Relaxed structures: Ge3C

One point defect at a time was put into Ge3C: Ge-on-C antisite; Ge vacancy (next to 1 C). The perfect cell has 32 atoms. Its lattice was held, and the atoms relaxed.

A neutral Ge-on-C antisite in Ge3C (P63mc), 32-atom cell, relaxed in r2SCAN (VASP):
{"group": "P3m1", "cell": {"a": 7.224, "c": 12.149}, "sites": [["C", "1c", "2/3", "1/3", 0.1585], ["C", "3d", 0.1672, 0.3344, 0.1576], ["C", "3d", 0.5057, 0.0114, 0.6553], ["Ge", "1a", 0, 0, 0.6607], ["Ge", "1a", 0, 0, 0.854], ["Ge", "1b", "1/3", "2/3", 0.1077], ["Ge", "1b", "1/3", "2/3", 0.4098], ["Ge", "1b", "1/3", "2/3", 0.61], ["Ge", "1b", "1/3", "2/3", 0.9042], ["Ge", "1c", "2/3", "1/3", 0.3194], ["Ge", "3d", 0.1673, 0.3345, 0.3233], ["Ge", "3d", 0.3377, 0.1689, 0.4063], ["Ge", "3d", 0.3387, 0.1694, 0.1109], ["Ge", "3d", 0.3466, 0.1733, 0.914], ["Ge", "3d", 0.3662, 0.1831, 0.604], ["Ge", "3d", 0.501, 0.0019, 0.8205]]}

A neutral Ge-on-C antisite in Ge3C (P63mc), 32-atom cell, relaxed in PBEsol (GPAW):
{"group": "P3m1", "cell": {"a": 7.187, "c": 12.225}, "sites": [["C", "1c", "2/3", "1/3", 0.159], ["C", "3d", 0.1673, 0.3346, 0.1563], ["C", "3d", 0.5046, 0.0092, 0.6537], ["Ge", "1a", 0, 0, 0.6632], ["Ge", "1a", 0, 0, 0.8563], ["Ge", "1b", "1/3", "2/3", 0.1086], ["Ge", "1b", "1/3", "2/3", 0.4111], ["Ge", "1b", "1/3", "2/3", 0.6107], ["Ge", "1b", "1/3", "2/3", 0.9058], ["Ge", "1c", "2/3", "1/3", 0.3192], ["Ge", "3d", 0.1677, 0.3354, 0.321], ["Ge", "3d", 0.336, 0.168, 0.4073], ["Ge", "3d", 0.3397, 0.1699, 0.1126], ["Ge", "3d", 0.3509, 0.1755, 0.9158], ["Ge", "3d", 0.3659, 0.183, 0.6042], ["Ge", "3d", 0.5005, 0.0009, 0.8178]]}

A neutral Ge vacancy (next to 1 C) in Ge3C (P63mc), 32-atom cell, relaxed in r2SCAN (VASP):
{"group": "P3m1", "cell": {"a": 7.224, "c": 12.149}, "sites": [["C", "1a", 0, 0, 0.1479], ["C", "1b", "1/3", "2/3", 0.6498], ["C", "3d", 0.3336, 0.1668, 0.6599], ["C", "3d", 0.5012, 0.0025, 0.1628], ["Ge", "1b", "1/3", "2/3", 0.814], ["Ge", "1c", "2/3", "1/3", 0.1154], ["Ge", "1c", "2/3", "1/3", 0.4115], ["Ge", "1c", "2/3", "1/3", 0.6114], ["Ge", "1c", "2/3", "1/3", 0.9132], ["Ge", "3d", 0.0094, 0.5047, 0.3282], ["Ge", "3d", 0.1293, 0.2586, 0.4011], ["Ge", "3d", 0.1615, 0.323, 0.1146], ["Ge", "3d", 0.1654, 0.3308, 0.6029], ["Ge", "3d", 0.1705, 0.341, 0.9119], ["Ge", "3d", 0.3306, 0.1653, 0.8238]]}
